Hf2ZrSnSe6S2 (C2)

This crystal was modelled from Hf2ZrTiSe8 (C2/m; itself made from HfSe2 by substitution) by replacing Ti by Sn, then replacing 25% of the Se by S in an ordered pattern.

Our DFT code relaxed the cell in r2SCAN+rVV10, with our DFT code's soft PAW datasets, plane waves to 500 eV, Gaussian smearing of 0.1 eV. That geometry also served for SOGGA (VASP). A copy was also relaxed with rVV10 (our DFT code).

Computing times, on virtual CPUs of a shared AMD EPYC server
Method | k-points | One run
r2SCAN+rVV10 (our DFT code) | 5×5×5 | 1.7 min on 2 CPUs
rVV10 (our DFT code) | 5×5×5 | 2.2 min on 1 CPU
SOGGA (VASP) | 5×5×5 | not given
HSE06 (our DFT code) | 5×5×5 | 1.7 min on 8 CPUs
One run is the wall time to compute the 12-atom cell from scratch, at fixed geometry with those k-points, plus any analysis of its bands, orbitals and charges, which differs between methods.

The formation energy's elemental references include the S8 molecule. SOGGA is a GGA for solids, which keeps the gradient expansion to second order. The density of states is a broadened average over interpolated bands, and can be 20% or more from the value at the Fermi level itself.

The crystal is monoclinic, C2 (No. 5), with a = 12.283 Å, b = 7.531 Å, c = 8.927 Å, β = 133.2°. Its sites are Sn 2a (0, 0.495, 0); Se 4c (0.0394, 0.502, 0.337), 4c (0.0411, 0.003, 0.338), 4c (0.2150, 0.247, 0.172); S 4c (0.1984, 0.751, 0.169); Zr 2a (0, 0.995, 0); Hf 4c (0.2503, 0.253, 0.505).

Property | r2SCAN+rVV10 | rVV10 | SOGGA
Formation energy (eV/atom) | −1.300 | −1.089 | n/a
Volume per atom (Å³) | 25.07 | 25.65 | n/a
Bulk modulus (GPa) | n/a | 35 | n/a
Density of states within 0.4 eV of E_F (states/eV per atom) | 0.16 | 0.25 | 0.21
Shear modulus (GPa) | n/a | 17 | n/a

It has no band gap in r2SCAN+rVV10, and the states at the Fermi level are mainly Se p.

At 0 K, r2SCAN+rVV10 finds no imaginary vibration at the zone centre. Its r2SCAN+rVV10 energy of mixing from Hf2ZrSnSe8 and Hf2ZrSnS8 in the C2/m structure is +4 meV/atom.